NaBiNH (R3m)

NaBiNH was modelled from AgBiNH (R3m; itself made from Sr2NH by substitution) by replacing Ag by Na.

rev-vdW-DF2: plane-wave DFT (VASP), gave the structure
r2SCAN+rVV10: meta-GGA DFT (VASP), at the rev-vdW-DF2 geometry
LDA: plane-wave DFT (GPAW), at the rev-vdW-DF2 geometry

Computing times, on virtual CPUs of a shared server
Method | k-points | One run
rev-vdW-DF2 (VASP) | 12×12×12 | not given
LDA (GPAW) | 12×12×12 | 9.2 min on 2 CPUs
r2SCAN+rVV10 (VASP) | 12×12×12 | not given
One run is the wall time to compute the 4-atom cell from scratch, at fixed geometry with those k-points, plus any analysis of its bands, orbitals and charges, which differs between methods.

The cell's proportions changed by 27% as it relaxed. Spin-orbit coupling is left out of the properties listed below, though the crystal holds Bi. In rev-vdW-DF2, the conduction edge lies off the points of symmetry and was only roughly located, which at times puts the electron mass 10% or more off. In rev-vdW-DF2, the valence edge lies off the points of symmetry and was only roughly located, which at times puts the hole mass 10% or more off.

Property | Method and value
Band gap (eV) | rev-vdW-DF2 gives 1.44, r2SCAN+rVV10 gives 1.64, LDA gives 1.32
Formation energy (eV/atom) | rev-vdW-DF2 gives 0.147
Volume per atom (Å³) | rev-vdW-DF2 gives 15.76
Harmonic-mean electron mass (m_e) | rev-vdW-DF2 gives 0.595
Harmonic-mean hole mass (m_e) | rev-vdW-DF2 gives 0.52

In rev-vdW-DF2 the gap is indirect; the valence edge is mainly N p. Local-orbital vdW-DF in the program SIESTA disagrees on the volume per atom, giving 17.16 Å³.

In rev-vdW-DF2 it is unstable against its elements.

The crystal is trigonal, R3m (No. 160, hexagonal axes), with a = 3.559 Å, c = 17.238 Å. Its sites are H 3a (0, 0, 0.0015); N 3a (0, 0, 0.5090); Na 3a (0, 0, 0.7490); Bi 3a (0, 0, 0.2405). Na has 3 H at 2.48 and 3 N at 2.61 Å; Bi has 3 H at 2.62 and 3 N at 2.34 Å.